Magnetic moments of Ti6Ni7Ga16 (Fm-3m)

The starting structure is Materials Project mp-1194458.

Method
VASP relaxed the atoms and the lattice in PBE, with PBE PAW potentials (Ti_pv, Ni_pv, Ga_d), a 520 eV cutoff, Gaussian smearing of 0.1 eV and 4×4×4 k-points along the computed cell's own vectors. The spins are collinear and spin–orbit coupling is left out, so no moment has an orbital part. An atom's moment is the part within a sphere round it, so the atoms' moments needn't add up to the cell's.

Computing times, on virtual CPUs of a shared Intel Xeon server
Method | k-points | Work | Runs | Total CPU time
PBE (VASP) | 4×4×4 | 1 cell of 29 atoms, relaxed | 9 | 8.7 h
A total includes any relaxation, mostly from another method's geometry, and further runs for band edges, spin states, other properties or references, whose cells and meshes can differ.

The PBE formation energy is against the pure elements, each relaxed by the same method, and has no fitted corrections. In a test on known compounds, such values lay typically 0.05 eV per atom from measured enthalpies, and over 0.18 in one case of ten. It doesn't show whether the crystal is stable against other compounds.

Results
Property | Method and value
Net spin moment of the 29-atom cell | PBE gives 0.00 μB
Formation energy | PBE gives −0.418 eV/atom
Volume | PBE gives 14.47 Å³ per atom

In PBE the state given has no atom with a moment of 0.1 μB or more, and no gap or one of under 0.1 eV. Its spins started with sizes of 1.5 μB on Ni. The crystal was first relaxed from a start with parallel spins, and two other patterns of signs were then tried at that geometry. Both ended with much the same moments as the first. An order that wasn't tried may lie lower. The relaxation kept the symmetry of the atoms and their starting spins. Any distortions of under 0.02 Å were then averaged out.

Structure
The crystal is cubic, Fm-3m (No. 225), with a = 11.884 Å. These and the sites are of the conventional cell, and the computed one has 29 atoms.

Element | Site | Position | Spin moment in PBE (μB)
Ti | 24e | 0, 0, 0.2908 | 0.00
Ni | 4a | 0, 0, 0 | 0.00
Ni | 24d | 0, 1/4, 1/4 | 0.00
Ga | 32f | 0.1236, 0.1236, 0.1236 | 0.00
Ga | 32f | 0.1490, 0.1490, 0.3510 | 0.00